Tetragonal Sr2NiSeO6 from first principles

This crystal was built from Sr2NiTeO6 (C2/m) by replacing Te by Se.

Structure relaxed by r2SCAN in the program VASP. Also run on that structure: the hybrid HSE06 (VASP). Relaxed separately: PBEsol (VASP).

Computing times, on virtual CPUs of a shared Intel Xeon server
Method | k-points | One run
r2SCAN (VASP) | 7×7×7 | not given
r2SCAN (GPAW) | 7×7×7 | 25 min on 8 CPUs
PBEsol (VASP) | 7×7×7 | not given
r2SCAN+rVV10 (VASP) | 7×7×7 | not given
HSE06 (VASP) | 4×4×4 | not given
One run is the wall time to compute the 10-atom cell from scratch, at fixed geometry with those k-points, plus any analysis of its bands, orbitals and charges, which differs between methods.

Bulk Sr2NiSeO6 was computed with parallel spins. At its relaxed geometry under PBEsol, one antiparallel start ends about 25 meV per magnetic atom lower, so the moment, gap and stability given are not the ground state's.

The crystal is tetragonal (I4/m). Its primitive cell in JSON:
{"lattice_angstrom": [[-3.8344, 3.9127, -0.0126], [3.8344, 3.9127, 0.0126], [0.0126, -3.9127, -3.8344]], "species": ["O", "O", "O", "O", "O", "O", "Ni", "Sr", "Sr", "Se"], "fractional": [[0.2961, 0.7651, 0.0612], [0.7039, 0.2349, 0.9388], [0.2349, 0.2961, 0.5311], [0.7651, 0.7039, 0.4689], [0.2672, 0.2672, 0.0], [0.7328, 0.7328, 0.0], [0.0, 0.0, 0.0], [0.75, 0.25, 0.5], [0.25, 0.75, 0.5], [0.5, 0.5, 0.0]]}

Property | r2SCAN | HSE06 | PBEsol
Band gap (eV) | 1.06 | 2.65 | 0.00
Formation energy (eV/atom) | −1.933 | n/a | −1.749
Spin moment per atom (μB) | 0.20 | 0.20 | 0.20
Volume per atom (Å³) | 11.51 | n/a | 11.42

In r2SCAN the valence edge is mainly Ni d and O p; the conduction edge is mainly Ni d.

At 0 K, the machine-learned potential SevenNet-0+D3(BJ) finds no imaginary vibration in a supercell of 80 atoms.